Orthorhombic LaPdAl from first principles

LaPdAl was derived from GdPdAl (Pnma) by replacing Gd by La.

Method
We optimised the atoms and lattice with plane-wave PBEsol in our DFT code, keeping the symmetry. For comparison we relaxed it with the hybrid HSE06 (our DFT code), the machine-learned potential PET-OMat-S and r2SCAN (VASP).

Computing times, on virtual CPUs of a shared AMD EPYC server
Method | k-points | One run
PBEsol (our DFT code) | 4×7×4 | 51 s on 1 CPU
v2-sregTM (VASP) | 4×7×4 | not given
r2SCAN (VASP) | 4×7×4 | not given
HSE06 (our DFT code) | 4×7×4 | 56 s on 6 CPUs
PET-OMat-S | n/a | under 1 s on 1 CPU
PBEsol+DMFT (w2dynamics) | 8×6×4 | not given
One run is the wall time to compute the 12-atom cell from scratch, at fixed geometry with those k-points, plus any analysis of its bands, orbitals and charges, which differs between methods. DMFT's k-points and times are for primitive cells, which can have fewer atoms, and one run covers its bands and all the iterations of its loop.

HSE06 tends to make a metal's bands too wide and its moments too large, so a GGA is often nearer to measurement. The density of states is a broadened average over interpolated bands, and can be 20% or more from the value at the Fermi level itself.

Structure
The crystal is orthorhombic (Pnma). Its primitive cell in fractional coordinates:
a, b, c = 7.276, 4.558, 7.685 Å; α, β, γ = 90°, 90°, 90°
Al 0.6407 0.25 0.0657
Al 0.3593 0.75 0.9343
Al 0.8593 0.75 0.5657
Al 0.1407 0.25 0.4343
Pd 0.7909 0.25 0.3813
Pd 0.2091 0.75 0.6187
Pd 0.7091 0.75 0.8813
Pd 0.2909 0.25 0.1187
La 0.5421 0.25 0.669
La 0.4579 0.75 0.331
La 0.9579 0.75 0.169
La 0.0421 0.25 0.831

Properties
Property | PBEsol | HSE06 | PET-OMat-S | r2SCAN
Formation energy (eV/atom) | −0.801 | −0.948 | −0.811 | −0.854
Volume per atom (Å³) | 21.24 | 22.00 | 22.21 | 21.96
Bulk modulus (GPa) | 85 | n/a | 78 | n/a
Density of states within 0.4 eV of E_F (states/eV per atom) | 0.52 | 0.32 | n/a | 0.44
Shear modulus (GPa) | 27 | n/a | 24 | n/a
Debye temperature from elasticity (K) | 235 | n/a | 222 | n/a
Highest phonon at Γ (cm⁻¹) | 266 | n/a | 244 | n/a

It has no band gap in PBEsol. It has none in HSE06 either. Dynamical mean-field theory (PBEsol+DMFT in w2dynamics; U = 5.1 eV and J = 0.7 eV on Pd d; no 4f states) describes the paramagnet at 600 K. Such results depend on U and J. The paramagnet is a Fermi liquid. It has a mass enhancement of 1.0 and no large unscreened d moment.

Stability
At 0 K, PBEsol finds no imaginary vibration at the zone centre.